Relaxed structures: MnCo2Al

Biaxial strain was applied to MnCo2Al in the (001) plane. Positive strain is tensile. The atoms and the rest of the lattice relaxed, so that the only stress is the imposed one.

MnCo2Al (Fm-3m), spin-polarized, relaxed in PBEsol (VASP):
{"group": "Fm-3m", "cell": {"a": 5.624}, "sites": [["Al", "4b", 0, 0, 0.5], ["Co", "8c", 0.25, 0.25, 0.25], ["Mn", "4a", 0, 0, 0]]}

MnCo2Al (Fm-3m), -1.5% biaxial strain in the (001) plane, spin-polarized, relaxed in PBEsol (VASP):
{"group": "I4/mmm", "cell": {"a": 3.917, "c": 5.729}, "sites": [["Al", "2b", 0, 0, 0.5], ["Co", "4d", 0, 0.5, 0.25], ["Mn", "2a", 0, 0, 0]]}

MnCo2Al (Fm-3m), -0.75% biaxial strain in the (001) plane, spin-polarized, relaxed in PBEsol (VASP):
{"group": "I4/mmm", "cell": {"a": 3.947, "c": 5.675}, "sites": [["Al", "2b", 0, 0, 0.5], ["Co", "4d", 0, 0.5, 0.25], ["Mn", "2a", 0, 0, 0]]}

MnCo2Al (Fm-3m), +0.75% biaxial strain in the (001) plane, spin-polarized, relaxed in PBEsol (VASP):
{"group": "I4/mmm", "cell": {"a": 4.006, "c": 5.577}, "sites": [["Al", "2b", 0, 0, 0.5], ["Co", "4d", 0, 0.5, 0.25], ["Mn", "2a", 0, 0, 0]]}

MnCo2Al (Fm-3m), +1.5% biaxial strain in the (001) plane, spin-polarized, relaxed in PBEsol (VASP):
{"group": "I4/mmm", "cell": {"a": 4.036, "c": 5.533}, "sites": [["Al", "2b", 0, 0, 0.5], ["Co", "4d", 0, 0.5, 0.25], ["Mn", "2a", 0, 0, 0]]}

MnCo2Al (Fm-3m), +1.5% biaxial strain in the (001) plane, other dimensions held, spin-polarized, relaxed in PBEsol (VASP):
{"group": "I4/mmm", "cell": {"a": 4.036, "c": 5.624}, "sites": [["Al", "2b", 0, 0, 0.5], ["Co", "4d", 0, 0.5, 0.25], ["Mn", "2a", 0, 0, 0]]}
